Relaxed structures: Al5InWO12

Biaxial strain was applied to Al5InWO12 in the (001) plane. Positive strain is tensile. Indices refer to the conventional cell of the ordered crystal (P1). The atoms and the rest of the lattice relaxed, so that the only stress is the imposed one.

Al5InWO12 (P1), -0.5% biaxial strain in the (001) plane, relaxed in PBE (VASP):
19
Lattice="0.9154 -5.6906 -0.0003 1.0852 1.1158 5.8852 -5.6293 0 -0.0027" pbc="T T T"
O -4.215 -3.943 0.531
O -0.846 -5.204 0.728
Al -1.192 -3.303 0.863
O -2.66 -2.1 1.209
O -4.827 -0.411 1.755
Al -2.923 -0.413 2.049
O -0.046 -2.982 2.332
Al -3.77 -3.317 2.363
O -2.204 -4.229 2.521
Al 0.074 -1.351 3.244
O -1.435 -0.314 3.273
O -3.738 -1.691 3.46
Al -0.73 -4.106 3.783
O 1.221 -4.228 4.122
O -0.7 -2.44 4.727
In -2.479 -1.275 5.093
O -2.847 0.873 5.066
O 0.696 -0.721 5.842
W 1.047 1.099 5.864

Al5InWO12 (P1), +0.5% biaxial strain in the (001) plane, relaxed in PBE (VASP):
19
Lattice="0.9246 -5.7478 0.0006 1.0904 1.1253 5.808 -5.6859 0 0.0027" pbc="T T T"
O -4.261 -3.988 0.536
O -0.832 -5.268 0.718
Al -1.215 -3.335 0.84
O -2.69 -2.114 1.194
O -4.871 -0.42 1.747
Al -2.95 -0.419 2.018
Al -3.812 -3.359 2.349
O -0.062 -2.998 2.301
O -2.218 -4.27 2.463
Al 0.074 -1.371 3.221
O -1.452 -0.328 3.248
O -3.783 -1.72 3.427
Al -0.738 -4.146 3.738
O 1.235 -4.262 4.04
O -0.712 -2.476 4.699
In -2.512 -1.286 5.037
O -2.89 0.885 4.999
O 0.687 -0.711 5.744
W 1.056 1.11 5.789

Al5InWO12 (P1), +1% biaxial strain in the (001) plane, relaxed in PBE (VASP):
19
Lattice="0.9292 -5.7764 0.0016 1.0928 1.1295 5.7732 -5.7142 0 0.0056" pbc="T T T"
O -4.284 -4.01 0.539
O -0.826 -5.3 0.715
Al -1.226 -3.35 0.833
O -2.705 -2.121 1.188
O -4.894 -0.424 1.745
Al -2.963 -0.421 2.003
Al -3.832 -3.378 2.341
O -0.07 -3.007 2.288
O -2.226 -4.29 2.438
Al 0.074 -1.381 3.212
O -1.461 -0.335 3.237
O -3.806 -1.736 3.412
Al -0.743 -4.167 3.72
O 1.24 -4.28 4.005
O -0.718 -2.495 4.685
In -2.529 -1.293 5.011
O -2.911 0.889 4.97
O 0.683 -0.707 5.699
W 1.06 1.114 5.756

Al5InWO12 (P1), +1% biaxial strain in the (001) plane, other dimensions held, relaxed in PBE (VASP):
19
Lattice="0.9292 -5.7764 0 1.0986 1.1319 5.8447 -5.7142 0 0" pbc="T T T"
O -4.278 -4.012 0.533
O -0.83 -5.287 0.725
Al -1.219 -3.348 0.849
O -2.708 -2.128 1.2
O -4.89 -0.42 1.752
Al -2.963 -0.42 2.028
O -0.057 -3.018 2.317
Al -3.827 -3.375 2.358
O -2.227 -4.289 2.478
Al 0.076 -1.379 3.225
O -1.459 -0.332 3.264
O -3.804 -1.726 3.444
Al -0.742 -4.166 3.763
O 1.24 -4.282 4.076
O -0.712 -2.484 4.722
O -2.908 0.882 5.026
In -2.52 -1.297 5.062
O 0.687 -0.703 5.798
W 1.063 1.116 5.826
